Relaxed structures: YGe3

Biaxial strain was applied to YGe3 in the (100) plane. Positive strain is tensile. The atoms and the rest of the lattice relaxed, so that the only stress is the imposed one.

YGe3 (Cmcm), relaxed in r2SCAN:
{"group": "Cmcm", "cell": {"a": 4.016, "b": 21.085, "c": 3.904}, "sites": [["Ge", "4c", 0, 0.1923, 0.25], ["Ge", "4c", 0, 0.3095, 0.25], ["Ge", "4c", 0, 0.4623, 0.75], ["Y", "4c", 0, 0.0839, 0.75]]}

YGe3 (Cmcm), relaxed in r2SCAN+D3(BJ)-ATM:
{"group": "Cmcm", "cell": {"a": 3.996, "b": 20.991, "c": 3.89}, "sites": [["Ge", "4c", 0, 0.1922, 0.75], ["Ge", "4c", 0, 0.3096, 0.75], ["Ge", "4c", 0, 0.4622, 0.25], ["Y", "4c", 0, 0.0838, 0.25]]}

YGe3 (Cmcm), relaxed in HSE06:
{"group": "Cmcm", "cell": {"a": 4.028, "b": 20.951, "c": 3.893}, "sites": [["Ge", "4c", 0, 0.1921, 0.25], ["Ge", "4c", 0, 0.31, 0.25], ["Ge", "4c", 0, 0.4615, 0.75], ["Y", "4c", 0, 0.0831, 0.75]]}

YGe3 (Cmcm), -1% biaxial strain in the (100) plane, relaxed in r2SCAN:
{"group": "Cmcm", "cell": {"a": 4.045, "b": 20.873, "c": 3.865}, "sites": [["Ge", "4c", 0, 0.1923, 0.25], ["Ge", "4c", 0, 0.3101, 0.25], ["Ge", "4c", 0, 0.4618, 0.75], ["Y", "4c", 0, 0.0833, 0.75]]}

YGe3 (Cmcm), -1% biaxial strain in the (100) plane, relaxed in PBEsol:
{"group": "Cmcm", "cell": {"a": 4.016, "b": 20.478, "c": 3.846}, "sites": [["Ge", "4c", 0, 0.1909, 0.25], ["Ge", "4c", 0, 0.3114, 0.25], ["Ge", "4c", 0, 0.4601, 0.75], ["Y", "4c", 0, 0.0816, 0.75]]}

YGe3 (Cmcm), -1% biaxial strain in the (100) plane, relaxed in HSE06:
{"group": "Cmcm", "cell": {"a": 4.062, "b": 20.74, "c": 3.853}, "sites": [["Ge", "4c", 0, 0.1921, 0.25], ["Ge", "4c", 0, 0.3109, 0.25], ["Ge", "4c", 0, 0.461, 0.75], ["Y", "4c", 0, 0.0824, 0.75]]}

YGe3 (Cmcm), +1% biaxial strain in the (100) plane, relaxed in r2SCAN:
{"group": "Cmcm", "cell": {"a": 3.987, "b": 21.294, "c": 3.943}, "sites": [["Ge", "4c", 0, 0.1925, 0.25], ["Ge", "4c", 0, 0.3091, 0.25], ["Ge", "4c", 0, 0.4628, 0.75], ["Y", "4c", 0, 0.0845, 0.75]]}

YGe3 (Cmcm), +1% biaxial strain in the (100) plane, relaxed in PBEsol:
{"group": "Cmcm", "cell": {"a": 3.951, "b": 20.891, "c": 3.924}, "sites": [["Ge", "4c", 0, 0.191, 0.25], ["Ge", "4c", 0, 0.3102, 0.25], ["Ge", "4c", 0, 0.4612, 0.75], ["Y", "4c", 0, 0.0828, 0.75]]}

YGe3 (Cmcm), +1% biaxial strain in the (100) plane, relaxed in HSE06:
{"group": "Cmcm", "cell": {"a": 3.995, "b": 21.159, "c": 3.931}, "sites": [["Ge", "4c", 0, 0.1924, 0.25], ["Ge", "4c", 0, 0.3095, 0.25], ["Ge", "4c", 0, 0.4621, 0.75], ["Y", "4c", 0, 0.0839, 0.75]]}

YGe3 (Cmcm), +2% biaxial strain in the (100) plane, relaxed in r2SCAN:
{"group": "Cmcm", "cell": {"a": 3.961, "b": 21.505, "c": 3.982}, "sites": [["Ge", "4c", 0, 0.1928, 0.75], ["Ge", "4c", 0, 0.3087, 0.75], ["Ge", "4c", 0, 0.4633, 0.25], ["Y", "4c", 0, 0.0852, 0.25]]}

YGe3 (Cmcm), +2% biaxial strain in the (100) plane, relaxed in PBEsol:
{"group": "Cmcm", "cell": {"a": 3.922, "b": 21.098, "c": 3.963}, "sites": [["Ge", "4c", 0, 0.191, 0.25], ["Ge", "4c", 0, 0.3095, 0.25], ["Ge", "4c", 0, 0.4618, 0.75], ["Y", "4c", 0, 0.0834, 0.75]]}

YGe3 (Cmcm), +2% biaxial strain in the (100) plane, relaxed in r2SCAN+D3(BJ)-ATM:
{"group": "Cmcm", "cell": {"a": 3.941, "b": 21.412, "c": 3.968}, "sites": [["Ge", "4c", 0, 0.1926, 0.75], ["Ge", "4c", 0, 0.3087, 0.75], ["Ge", "4c", 0, 0.4632, 0.25], ["Y", "4c", 0, 0.085, 0.25]]}

YGe3 (Cmcm), +2% biaxial strain in the (100) plane, relaxed in HSE06:
{"group": "Cmcm", "cell": {"a": 3.962, "b": 21.368, "c": 3.97}, "sites": [["Ge", "4c", 0, 0.1926, 0.25], ["Ge", "4c", 0, 0.3089, 0.25], ["Ge", "4c", 0, 0.4627, 0.75], ["Y", "4c", 0, 0.0847, 0.75]]}

YGe3 (Cmcm), +2% biaxial strain in the (100) plane, other dimensions held, relaxed in r2SCAN:
{"group": "Cmcm", "cell": {"a": 4.016, "b": 21.505, "c": 3.982}, "sites": [["Ge", "4c", 0, 0.1928, 0.25], ["Ge", "4c", 0, 0.3089, 0.25], ["Ge", "4c", 0, 0.4631, 0.75], ["Y", "4c", 0, 0.085, 0.75]]}

YGe3 (Cmcm), +2% biaxial strain in the (100) plane, other dimensions held, relaxed in PBEsol:
{"group": "Cmcm", "cell": {"a": 3.983, "b": 21.098, "c": 3.963}, "sites": [["Ge", "4c", 0, 0.1913, 0.25], ["Ge", "4c", 0, 0.31, 0.25], ["Ge", "4c", 0, 0.4615, 0.75], ["Y", "4c", 0, 0.0831, 0.75]]}

YGe3 (Cmcm), +2% biaxial strain in the (100) plane, other dimensions held, relaxed in HSE06:
{"group": "Cmcm", "cell": {"a": 4.028, "b": 21.368, "c": 3.97}, "sites": [["Ge", "4c", 0, 0.1927, 0.25], ["Ge", "4c", 0, 0.3092, 0.25], ["Ge", "4c", 0, 0.4624, 0.75], ["Y", "4c", 0, 0.0844, 0.75]]}
